Monoclinic HfSn2GeO8 from first principles

This crystal was derived from HfSn3O8 (P2/m; itself made from SnO2 by substitution) by replacing 33.3% of the Sn by Ge in an ordered pattern.

PBEsol: plane-wave DFT (VASP), gave the structure
HSE06@PBE: hybrid DFT (GPAW), at the PBEsol geometry
MACE-MPA-0: machine-learned potential, relaxed for itself
rSCAN: meta-GGA DFT (VASP), at the PBEsol geometry

Computing times, on virtual CPUs of a shared server
Method | k-points | One run
PBEsol (VASP) | 6×9×3 | not given
rSCAN (VASP) | 6×9×3 | not given
HSE06@PBE (GPAW) | 3×5×2 | 4 min on 4 CPUs
MACE-MPA-0 | n/a | under 1 s on 1 CPU
One run is the wall time to compute the 12-atom cell from scratch, at fixed geometry with those k-points, plus any analysis of its bands, orbitals and charges, which differs between methods.

Monoclinic, P2/m (No. 10), with a = 4.691 Å, b = 3.140 Å, c = 9.403 Å, β = 90.5°
O 2n (0.788, 1/2, 0.139), 2m (0.319, 0, 0.090), 2n (0.192, 1/2, 0.340), 2m (0.304, 0, 0.600)
Ge 1e (1/2, 1/2, 0)
Sn 2m (0.005, 0, 0.762)
Hf 1h (1/2, 1/2, 1/2)

Hf has 6 O at 2.05 to 2.08 Å; Sn has 6 O at 2.05 to 2.07 Å; Ge has 6 O at 1.87 to 1.98 Å.

At 0 K, MACE-MPA-0 finds no imaginary vibration in a supercell of 48 atoms. Its PBEsol energy of mixing from HfSn3O8 and HfGe3O8 in the P2/m structure is +16 meV/atom.

Property | Method and value
Band gap (eV) | PBEsol gives 1.49, HSE06@PBE gives 3.30, rSCAN gives 2.19
Formation energy (eV/atom) | PBEsol gives −2.211, MACE-MPA-0 gives −2.244
Volume per atom (Å³) | PBEsol gives 11.54, MACE-MPA-0 gives 11.90
Bulk modulus (GPa) | MACE-MPA-0 gives 187
Harmonic-mean electron mass (m_e) | PBEsol gives 0.248
Harmonic-mean hole mass (m_e) | PBEsol gives 1.60

In PBEsol the gap is direct; the valence edge is mainly O p; the conduction edge is mainly Sn s, O s and Ge s.